Crystal record: KLiAgF6 (P-31c)

This crystal was modelled from NaLiCuF6 (P312) by rearranging the Li and Cu atoms into a pattern of space group P-31c, then replacing Cu by Ag, then replacing Na by K.

Method
r2SCAN: meta-GGA DFT (VASP), gave the structure
PET-MAD-S 1.6: machine-learned potential, relaxed for itself

Computing times, on virtual CPUs of a shared AMD EPYC server
Method | k-points | One run
r2SCAN (VASP) | 7×7×3 | 3 min on 6 CPUs
mBEEF (VASP) | 7×7×3 | 3.7 min on 4 CPUs
PET-MAD-S 1.6 | n/a | under 1 s on 1 CPU
One run is the wall time to compute the 18-atom cell from scratch, at fixed geometry with those k-points, plus any analysis of its bands, orbitals and charges, which differs between methods.

The density of states is a broadened average over interpolated bands, and can be 20% or more from the value at the Fermi level itself. The k-mesh alone can make changes of about 3% in the density of states, so its trend here is hardly resolved. A review of the runs doubts the density of states, as the average over energy may be far from the value at the Fermi level itself, and can even change the other way.

Structure
Trigonal, P-31c (No. 163), with a = 5.225 Å, c = 11.623 Å
Li 2c (1/3, 2/3, 1/4)
Ag 2d (2/3, 1/3, 1/4)
F 12i (0.3691, 0.0035, 0.3455)
K 2b (0, 0, 0)

Stability
At 0 K, PET-MAD-S 1.6 finds it unstable, with imaginary vibration at the zone centre (down to 169i cm⁻¹).

Properties
Property | r2SCAN | PET-MAD-S 1.6
Formation energy (eV/atom) | −1.965 | −1.973
Volume per atom (Å³) | 15.27 | 15.48
Density of states within 0.4 eV of E_F (states/eV per atom) | 0.61 | n/a

It has no band gap in r2SCAN, and the states at the Fermi level are mainly F p and Ag d. The hybrid HSE06 in the program VASP has no result, as it failed a test of convergence.